Relaxed structures: Zr3V2C5

In Zr3V2C5, one C atom in 15 (next to 3 V and 3 Zr) was replaced by N or Ge. All runs used one cell of 30 atoms, in which the atoms and the lattice relaxed.

Zr3V2C5 (C2/m), relaxed in r2SCAN+D3(BJ):
{"group": "C2/m", "cell": {"a": 10.52, "b": 3.181, "c": 7.726, "beta": 119.34}, "sites": [["C", "2a", 0, 0, 0], ["C", "4i", 0.0927, 0.5, 0.3839], ["C", "4i", 0.1973, 0, 0.8206], ["V", "4i", 0.0951, 0.5, 0.899], ["Zr", "2c", 0, 0, 0.5], ["Zr", "4i", 0.2014, 0, 0.2888]]}

Zr3V2C5 (C2/m), relaxed in HSE06:
{"group": "C2/m", "cell": {"a": 10.5, "b": 3.171, "c": 7.681, "beta": 119.19}, "sites": [["C", "2a", 0, 0, 0], ["C", "4i", 0.0922, 0.5, 0.3822], ["C", "4i", 0.1958, 0, 0.8211], ["V", "4i", 0.0917, 0.5, 0.8961], ["Zr", "2c", 0, 0, 0.5], ["Zr", "4i", 0.2028, 0, 0.2879]]}

Zr3V2C5 (C2/m), relaxed in HISS:
{"group": "C2/m", "cell": {"a": 10.473, "b": 3.163, "c": 7.66, "beta": 119.21}, "sites": [["C", "2a", 0, 0, 0], ["C", "4i", 0.0917, 0.5, 0.3813], ["C", "4i", 0.1955, 0, 0.8216], ["V", "4i", 0.0915, 0.5, 0.8956], ["Zr", "2c", 0, 0, 0.5], ["Zr", "4i", 0.2027, 0, 0.2875]]}

N substituting for C (next to 3 V and 3 Zr) in Zr3V2C5 (C2/m), 1 in 15, relaxed in r2SCAN:
30
Lattice="-5.3049 -4.8202 -0.0023 5.3049 -4.8202 0.0023 -3.8548 0 6.7322" pbc="T T T"
C -0.089 -6.427 0.04
V -1.22 -1.607 0.605
V -1.495 -7.936 0.732
V -1.495 -4.918 0.732
C 2.481 -4.758 1.173
C -2.824 -3.276 1.171
C -2.754 -6.427 1.272
Zr 1.017 -6.427 1.894
Zr -4.296 -4.836 1.987
Zr 1.009 -3.197 1.989
C -0.514 -8.022 2.597
C -0.514 -4.832 2.597
C -0.492 -1.607 2.56
Zr 3.372 -4.82 3.317
Zr -1.933 -3.214 3.314
Zr -1.912 -6.427 3.5
C -3.356 -1.607 4.118
C -3.351 -8.058 4.162
C -3.351 -4.795 4.162
Zr -4.874 -6.427 4.805
Zr 0.436 -4.819 4.777
Zr -4.869 -3.214 4.775
N -0.932 -6.427 5.475
C -6.386 -4.84 5.502
C -1.081 -3.194 5.504
V -2.444 -1.607 5.972
V -2.475 -8.302 6.09
V -2.475 -4.551 6.09
C -3.812 -3.174 6.72
C -3.812 -0.04 6.72

N substituting for C (next to 3 V and 3 Zr) in Zr3V2C5 (C2/m), 1 in 15, relaxed in PBEsol:
30
Lattice="-5.2435 -4.7574 -0.0219 5.2435 -4.7574 0.0219 -3.7853 0 6.6665" pbc="T T T"
V -1.419 -7.923 0.687
V -1.419 -4.763 0.687
V -1.261 -1.586 0.65
C -2.717 -6.343 1.21
C 2.493 -4.731 1.184
C -2.75 -3.199 1.162
Zr 1.036 -6.343 1.903
Zr -4.218 -4.765 1.941
Zr 1.025 -3.164 1.963
C -0.475 -1.586 2.55
C -0.486 -7.924 2.577
C -0.486 -4.763 2.577
Zr 3.348 -4.761 3.341
Zr -1.895 -3.168 3.319
Zr -1.881 -6.343 3.383
C -3.306 -7.948 4.111
C -3.306 -4.739 4.111
C -3.316 -1.586 4.089
Zr -4.805 -6.343 4.74
Zr 0.421 -4.765 4.747
Zr -4.823 -3.164 4.725
N -0.971 -6.343 5.44
C -6.297 -4.767 5.452
C -1.054 -3.162 5.474
V -2.463 -8.083 6.013
V -2.463 -4.604 6.013
V -2.402 -1.586 5.979
C -9.015 -4.759 6.642
C -3.778 -6.343 6.661
C -3.771 -3.17 6.664

N substituting for C (next to 3 V and 3 Zr) in Zr3V2C5 (C2/m), 1 in 15, relaxed in r2SCAN+D3(BJ):
30
Lattice="-5.2757 -4.7915 -0.01 5.2757 -4.7915 0.01 -3.8238 0 6.703" pbc="T T T"
C -0.043 -6.389 0.018
V -1.236 -1.597 0.623
V -1.466 -7.924 0.713
V -1.466 -4.854 0.713
C -2.735 -6.389 1.246
C 2.484 -4.743 1.177
C -2.792 -3.243 1.167
Zr 1.024 -6.389 1.894
Zr -4.262 -4.804 1.968
Zr 1.013 -3.182 1.978
C -0.502 -7.976 2.588
C -0.502 -4.801 2.588
C -0.486 -1.597 2.553
Zr 3.359 -4.793 3.324
Zr -1.917 -3.193 3.314
Zr -1.898 -6.389 3.455
C -3.331 -8.009 4.138
C -3.331 -4.769 4.138
C -3.335 -1.597 4.109
Zr -4.84 -6.389 4.778
Zr 0.43 -4.794 4.764
Zr -4.846 -3.192 4.754
N -0.946 -6.389 5.456
C -6.346 -4.807 5.479
C -1.07 -3.179 5.489
V -2.422 -1.597 5.97
V -2.471 -8.212 6.06
V -2.471 -4.566 6.06
C -9.071 -4.813 6.686
C -3.795 -3.173 6.696

N substituting for C (next to 3 V and 3 Zr) in Zr3V2C5 (C2/m), 1 in 15, relaxed in HSE06:
30
Lattice="-5.2831 -4.8026 -0.0022 5.2831 -4.8026 0.0022 -3.8391 0 6.6837" pbc="T T T"
C -0.139 -6.403 0.063
V -1.156 -1.601 0.581
V -1.48 -7.884 0.744
V -1.48 -4.923 0.744
C 2.469 -4.727 1.147
C -2.814 -3.277 1.145
C -2.724 -6.403 1.27
Zr 1.015 -6.403 1.873
Zr -4.276 -4.822 1.98
Zr 1.007 -3.182 1.982
C -0.519 -7.989 2.562
C -0.519 -4.818 2.562
C -0.482 -1.601 2.554
Zr 3.354 -4.8 3.273
Zr -1.929 -3.204 3.271
Zr -1.907 -6.403 3.516
C -3.336 -8.031 4.133
C -3.336 -4.776 4.133
C -3.34 -1.601 4.084
Zr 0.437 -4.799 4.747
Zr -4.847 -3.206 4.744
Zr -4.874 -6.403 4.763
N -0.924 -6.403 5.443
C -6.37 -4.825 5.462
C -1.087 -3.18 5.464
V -2.452 -1.601 5.904
V -2.464 -8.321 6.053
V -2.464 -4.486 6.053
C -3.792 -3.138 6.674
C -3.792 -0.064 6.674

Ge substituting for C (next to 3 V and 3 Zr) in Zr3V2C5 (C2/m), 1 in 15, relaxed in r2SCAN (doubtful: the result may have an error that comes from the set-up or the analysis):
30
Lattice="-5.4136 -4.898 -0.0581 5.4136 -4.898 0.0581 -3.8603 0 6.704" pbc="T T T"
C -0.257 -6.531 0.101
V -0.981 -1.633 0.746
V -1.439 -8.012 0.778
V -1.439 -5.049 0.778
C -2.846 -3.31 1.095
C 2.568 -4.853 1.154
C -2.77 -6.531 1.271
Zr 1.068 -6.531 1.891
Zr -4.306 -4.898 1.931
Zr 1.107 -3.266 1.989
C -0.487 -8.142 2.57
C -0.487 -4.919 2.57
C -0.383 -1.633 2.639
Zr -1.926 -3.244 3.248
Zr 3.487 -4.919 3.306
Zr -1.969 -6.531 3.401
C -3.398 -1.633 4.022
C -3.375 -8.225 4.13
C -3.375 -4.836 4.13
Zr -4.957 -6.531 4.736
Zr 0.511 -4.865 4.75
Zr -4.903 -3.299 4.692
C -6.481 -4.952 5.381
C -1.067 -3.211 5.44
V -2.435 -1.633 5.885
V -2.516 -8.623 5.971
Ge -1.26 -6.531 6.024
V -2.516 -4.438 5.971
C -3.793 -3.134 6.687
C -3.793 -0.131 6.687

Ge substituting for C (next to 3 V and 3 Zr) in Zr3V2C5 (C2/m), 1 in 15, relaxed in PBEsol (doubtful: the result may have an error that comes from the set-up or the analysis):
30
Lattice="-5.3466 -4.8337 -0.093 5.3466 -4.8337 0.093 -3.7684 0 6.6248" pbc="T T T"
C -0.104 -6.445 0.035
C 0.011 -3.123 0.002
C 0.011 -0.1 0.002
V -1.351 -7.983 0.735
V -1.351 -4.907 0.735
V -1.026 -1.611 0.783
C -2.755 -3.248 1.064
C -2.707 -6.445 1.2
C 2.592 -4.809 1.157
Zr 1.107 -6.445 1.891
Zr -4.219 -4.831 1.874
Zr 1.128 -3.225 1.967
C -0.444 -8.039 2.55
C -0.444 -4.851 2.55
C -0.354 -1.611 2.625
Zr -1.877 -3.2 3.246
Zr -1.915 -6.445 3.306
Zr 3.469 -4.856 3.339
C -3.34 -1.611 3.989
C -3.321 -8.109 4.056
C -3.321 -4.781 4.056
Zr -4.845 -3.252 4.625
Zr -4.864 -6.445 4.669
Zr 0.501 -4.804 4.718
C -6.383 -4.876 5.316
C -1.036 -3.18 5.409
V -2.53 -8.457 5.899
V -2.53 -4.432 5.899
V -2.387 -1.611 5.865
Ge -1.24 -6.445 5.965

Ge substituting for C (next to 3 V and 3 Zr) in Zr3V2C5 (C2/m), 1 in 15, relaxed in r2SCAN+D3(BJ) (doubtful: the result may have an error that comes from the set-up or the analysis):
30
Lattice="-5.3828 -4.8677 -0.0714 5.3828 -4.8677 0.0714 -3.8214 0 6.6698" pbc="T T T"
C -0.203 -6.49 0.078
V -1.401 -7.991 0.761
V -1.401 -4.989 0.761
V -0.999 -1.623 0.757
C -2.808 -3.284 1.088
C -2.744 -6.49 1.243
C 2.575 -4.829 1.159
Zr 1.085 -6.49 1.886
Zr -4.269 -4.866 1.907
Zr 1.114 -3.247 1.978
C -0.469 -8.094 2.56
C -0.469 -4.887 2.56
C -0.373 -1.623 2.632
Zr -1.906 -3.223 3.244
Zr 3.477 -4.89 3.316
Zr -1.945 -6.49 3.365
C -3.37 -1.623 4.009
C -3.352 -8.17 4.1
C -3.352 -4.81 4.1
Zr -4.917 -6.49 4.708
Zr 0.505 -4.837 4.735
Zr -4.878 -3.276 4.663
C -6.438 -4.916 5.353
C -1.055 -3.197 5.424
V -2.52 -8.545 5.939
V -2.52 -4.435 5.939
V -2.411 -1.623 5.874
Ge -1.247 -6.49 5.992
C -3.778 -3.13 6.661
C -3.778 -0.115 6.661

Ge substituting for C (next to 3 V and 3 Zr) in Zr3V2C5 (C2/m), 1 in 15, relaxed in HSE06 (doubtful: the result may have an error that comes from the set-up or the analysis):
30
Lattice="-5.3874 -4.8689 -0.0544 5.3874 -4.8689 0.0544 -3.8457 0 6.6617" pbc="T T T"
C -0.267 -6.492 0.112
V -0.961 -1.623 0.738
V -1.418 -7.948 0.779
V -1.418 -5.036 0.779
C 2.551 -4.836 1.124
C -2.836 -3.279 1.07
C -2.741 -6.492 1.255
Zr 1.061 -6.492 1.891
Zr -4.284 -4.869 1.92
Zr 1.104 -3.246 1.974
C -0.494 -8.092 2.539
C -0.494 -4.892 2.539
C -0.38 -1.623 2.634
Zr -1.923 -3.22 3.215
Zr 3.464 -4.894 3.27
Zr -1.967 -6.492 3.4
C -3.385 -1.623 3.996
C -3.36 -8.176 4.107
C -3.36 -4.807 4.107
Zr -4.948 -6.492 4.693
Zr 0.503 -4.834 4.72
Zr -4.885 -3.281 4.666
C -6.46 -4.923 5.352
C -1.072 -3.192 5.406
V -2.511 -8.585 5.935
V -2.511 -4.399 5.935
V -2.421 -1.623 5.853
Ge -1.256 -6.492 6.016
C -3.775 -3.112 6.643
C -3.775 -0.134 6.643

Ge substituting for C (next to 3 V and 3 Zr) in Zr3V2C5 (C2/m), 1 in 15, relaxed in HISS (doubtful: the result may have an error that comes from the set-up or the analysis):
30
Lattice="-5.3856 -4.8702 -0.0348 5.3856 -4.8702 0.0348 -3.8687 0 6.6549" pbc="T T T"
C -0.332 -6.494 0.139
V -0.935 -1.623 0.72
V -1.449 -7.92 0.785
V -1.449 -5.067 0.785
C 2.525 -4.843 1.105
C -2.861 -3.274 1.07
C -2.75 -6.494 1.266
Zr 1.031 -6.494 1.889
Zr -4.3 -4.866 1.932
Zr 1.086 -3.251 1.967
C -0.517 -8.094 2.524
C -0.517 -4.893 2.524
C -0.39 -1.623 2.628
Zr 3.45 -4.897 3.23
Zr -1.936 -3.22 3.195
Zr -1.983 -6.494 3.424
C -3.394 -1.623 3.985
C -3.369 -8.181 4.112
C -3.369 -4.806 4.112
Zr -4.963 -6.494 4.692
Zr 0.501 -4.837 4.703
Zr -4.884 -3.28 4.668
C -6.462 -4.923 5.359
C -1.076 -3.195 5.394
V -2.425 -1.623 5.845
V -2.498 -8.612 5.931
V -2.498 -4.375 5.931
Ge -1.266 -6.494 6.018
C -3.772 -3.099 6.626
C -3.772 -0.148 6.626
